Relaxed structures: Zr2Al

A uniaxial stress strained Zr2Al along [100]. Positive strain is tensile. The atoms and the rest of the lattice relaxed, so that the only stress is the imposed one.

Zr2Al (I4/mcm), +1.5% uniaxial strain along [100], relaxed in r2SCAN:
{"group": "Ibam", "cell": {"a": 6.786, "b": 6.934, "c": 5.387}, "sites": [["Al", "4a", 0, 0, 0.25], ["Zr", "8j", 0.1497, 0.3468, 0.5]]}

Zr2Al (I4/mcm), +1.5% uniaxial strain along [100], relaxed in PBEsol:
{"group": "Ibam", "cell": {"a": 6.746, "b": 6.882, "c": 5.286}, "sites": [["Al", "4a", 0, 0, 0.25], ["Zr", "8j", 0.1494, 0.3474, 0.5]]}

Zr2Al (I4/mcm), +1.5% uniaxial strain along [100], relaxed in HSE06:
{"group": "Ibam", "cell": {"a": 6.806, "b": 6.942, "c": 5.355}, "sites": [["Al", "4a", 0, 0, 0.25], ["Zr", "8j", 0.1492, 0.3475, 0.5]]}

Zr2Al (I4/mcm), +3% uniaxial strain along [100], relaxed in r2SCAN:
{"group": "Ibam", "cell": {"a": 6.731, "b": 7.037, "c": 5.38}, "sites": [["Al", "4a", 0, 0, 0.25], ["Zr", "8j", 0.148, 0.3448, 0.5]]}

Zr2Al (I4/mcm), +3% uniaxial strain along [100], relaxed in PBEsol:
{"group": "Ibam", "cell": {"a": 6.705, "b": 6.984, "c": 5.264}, "sites": [["Al", "4a", 0, 0, 0.25], ["Zr", "8j", 0.1479, 0.3457, 0.5]]}

Zr2Al (I4/mcm), +3% uniaxial strain along [100], relaxed in HSE06:
{"group": "Ibam", "cell": {"a": 6.791, "b": 7.044, "c": 5.323}, "sites": [["Al", "4a", 0, 0, 0.25], ["Zr", "8j", 0.1481, 0.3464, 0.5]]}

Zr2Al (I4/mcm), +4.5% uniaxial strain along [100], relaxed in r2SCAN:
{"group": "Ibam", "cell": {"a": 6.651, "b": 7.139, "c": 5.393}, "sites": [["Al", "4a", 0, 0, 0.25], ["Zr", "8j", 0.146, 0.3424, 0.5]]}

Zr2Al (I4/mcm), +4.5% uniaxial strain along [100], relaxed in PBEsol:
{"group": "Ibam", "cell": {"a": 6.641, "b": 7.086, "c": 5.266}, "sites": [["Al", "4a", 0, 0, 0.25], ["Zr", "8j", 0.1461, 0.3438, 0.5]]}

Zr2Al (I4/mcm), +4.5% uniaxial strain along [100], relaxed in HSE06:
{"group": "Ibam", "cell": {"a": 6.763, "b": 7.147, "c": 5.304}, "sites": [["Al", "4a", 0, 0, 0.25], ["Zr", "8j", 0.1469, 0.3452, 0.5]]}

Zr2Al (I4/mcm), +4.5% uniaxial strain along [100], other dimensions held, relaxed in r2SCAN:
{"group": "Ibam", "cell": {"a": 6.832, "b": 7.139, "c": 5.407}, "sites": [["Al", "4a", 0, 0, 0.25], ["Zr", "8j", 0.1484, 0.3448, 0.5]]}

Zr2Al (I4/mcm), +4.5% uniaxial strain along [100], other dimensions held, relaxed in PBEsol:
{"group": "Ibam", "cell": {"a": 6.78, "b": 7.086, "c": 5.318}, "sites": [["Al", "4a", 0, 0, 0.25], ["Zr", "8j", 0.1478, 0.3453, 0.5]]}

Zr2Al (I4/mcm), +4.5% uniaxial strain along [100], other dimensions held, relaxed in HSE06:
{"group": "Ibam", "cell": {"a": 6.839, "b": 7.147, "c": 5.382}, "sites": [["Al", "4a", 0, 0, 0.25], ["Zr", "8j", 0.1477, 0.3457, 0.5]]}
